Relaxed structures: Ba2AgIn3Sn4

One point defect at a time was put into Ba2AgIn3Sn4: In vacancy (4-fold site); Ag-on-In antisite (5-fold site). The perfect cell has 30 atoms. Its lattice was held, and the atoms relaxed.

Ba2AgIn3Sn4 (P-4m2), relaxed in r2SCAN:
{"group": "P-4m2", "cell": {"a": 5.145, "c": 11.462}, "sites": [["Ag", "1a", 0, 0, 0], ["Ba", "2g", 0, 0.5, 0.761], ["In", "1b", 0.5, 0.5, 0], ["In", "2g", 0, 0.5, 0.3697], ["Sn", "1c", 0.5, 0.5, 0.5], ["Sn", "1d", 0, 0, 0.5], ["Sn", "2g", 0, 0.5, 0.123]]}

Ba2AgIn3Sn4 (P-4m2), relaxed in PBEsol:
{"group": "P-4m2", "cell": {"a": 5.08, "c": 11.352}, "sites": [["Ag", "1a", 0, 0, 0], ["Ba", "2g", 0, 0.5, 0.7619], ["In", "1b", 0.5, 0.5, 0], ["In", "2g", 0, 0.5, 0.3682], ["Sn", "1c", 0.5, 0.5, 0.5], ["Sn", "1d", 0, 0, 0.5], ["Sn", "2g", 0, 0.5, 0.1214]]}

A neutral In vacancy (4-fold site) in Ba2AgIn3Sn4 (P-4m2), 30-atom cell, relaxed in r2SCAN:
{"group": "C222", "cell": {"a": 7.276, "b": 21.827, "c": 11.462}, "sites": [["Ag", "2a", 0, 0, 0], ["Ag", "4g", 0, 0.3347, 0], ["Ba", "4k", 0.25, 0.25, 0.762], ["Ba", "8l", 0.2441, 0.4183, 0.2295], ["In", "4g", 0, 0.1652, 0], ["In", "4k", 0.25, 0.25, 0.3693], ["In", "8l", 0.2449, 0.0841, 0.6383], ["Sn", "2c", 0, 0.5, 0.5], ["Sn", "2d", 0, 0, 0.5], ["Sn", "4h", 0, 0.1662, 0.5], ["Sn", "4h", 0, 0.3357, 0.5], ["Sn", "4k", 0.25, 0.25, 0.1219], ["Sn", "8l", 0.2424, 0.4195, 0.8866]]}

A neutral In vacancy (4-fold site) in Ba2AgIn3Sn4 (P-4m2), 30-atom cell, relaxed in PBEsol:
{"group": "C222", "cell": {"a": 7.185, "b": 21.554, "c": 11.352}, "sites": [["Ag", "2a", 0, 0, 0], ["Ag", "4g", 0, 0.3346, 0], ["Ba", "4k", 0.25, 0.25, 0.7693], ["Ba", "8l", 0.2476, 0.4167, 0.2388], ["In", "4g", 0, 0.1567, 0], ["In", "4k", 0.25, 0.25, 0.3648], ["In", "8l", 0.2464, 0.084, 0.643], ["Sn", "2c", 0, 0.5, 0.5], ["Sn", "2d", 0, 0, 0.5], ["Sn", "4h", 0, 0.1662, 0.5], ["Sn", "4h", 0, 0.3353, 0.5], ["Sn", "4k", 0.25, 0.25, 0.1141], ["Sn", "8l", 0.2182, 0.4278, 0.8932]]}

A neutral Ag-on-In antisite (5-fold site) in Ba2AgIn3Sn4 (P-4m2), 30-atom cell, relaxed in r2SCAN:
30
Lattice="-5.1448 -5.1448 0 0 0 -11.4617 10.2895 -5.1448 0" pbc="T T T"
Sn 7.717 -5.145 -10.052
Sn -2.559 -5.156 -10.045
Sn 2.559 -5.133 -10.045
Ba 5.145 -7.717 -8.682
Ba -0.031 -2.556 -8.716
Ba 5.175 -2.589 -8.716
In -2.589 -5.151 -7.215
In 2.589 -5.138 -7.215
In 7.717 -5.145 -7.234
Sn 5.121 -10.19 -5.679
Sn 2.686 -7.728 -5.696
Sn 7.604 -7.706 -5.696
Sn 5.168 -5.244 -5.679
Sn 0 -5.145 -5.726
Sn 2.572 -2.572 -5.704
Ag 5.145 -7.717 -4.288
In 0.048 -7.739 -4.248
In -0.048 -2.551 -4.248
Ba 2.612 -5.166 -2.753
Ba -2.612 -5.124 -2.753
Ba 7.717 -5.145 -2.741
Sn 5.145 -7.717 -1.562
Sn 0.049 -7.737 -1.398
Sn -0.049 -2.553 -1.398
Ag 5.148 -10.232 -0.002
In 2.678 -7.714 -0.001
In 7.612 -7.721 -0.001
Ag 5.142 -5.203 -0.002
Ag 0 -5.145 -0.016
In 2.572 -2.572 -0.032

A neutral Ag-on-In antisite (5-fold site) in Ba2AgIn3Sn4 (P-4m2), 30-atom cell, relaxed in PBEsol:
30
Lattice="-5.0802 -5.0802 0 0 0 -11.3525 10.1605 -5.0802 0" pbc="T T T"
In 2.677 -7.609 -11.351
In 7.483 -7.631 -11.351
Sn -2.524 -5.098 -9.967
Sn 2.524 -5.062 -9.967
Sn 7.62 -5.08 -9.98
Ba 0.032 -7.635 -8.652
Ba -0.032 -2.526 -8.652
Ba 5.08 -7.62 -8.571
In -2.563 -5.086 -7.157
In 2.563 -5.074 -7.157
In 7.62 -5.08 -7.18
Sn 0 -5.08 -5.676
Sn 5.056 -10.076 -5.617
Sn 2.641 -7.631 -5.637
Sn 7.52 -7.61 -5.637
Sn 5.105 -5.165 -5.617
Sn 2.54 -2.54 -5.646
Ag 5.08 -7.62 -4.267
In 0.045 -7.634 -4.18
In -0.045 -2.526 -4.18
Ba -2.572 -5.065 -2.721
Ba 2.572 -5.095 -2.721
Ba 7.62 -5.08 -2.705
Sn 5.08 -7.62 -1.578
Sn 0.071 -7.653 -1.349
Sn -0.071 -2.507 -1.349
In 2.54 -2.54 -0.052
Ag 5.088 -10.081 -0.002
Ag 5.073 -5.16 -0.002
Ag 0 -5.08 -0.017
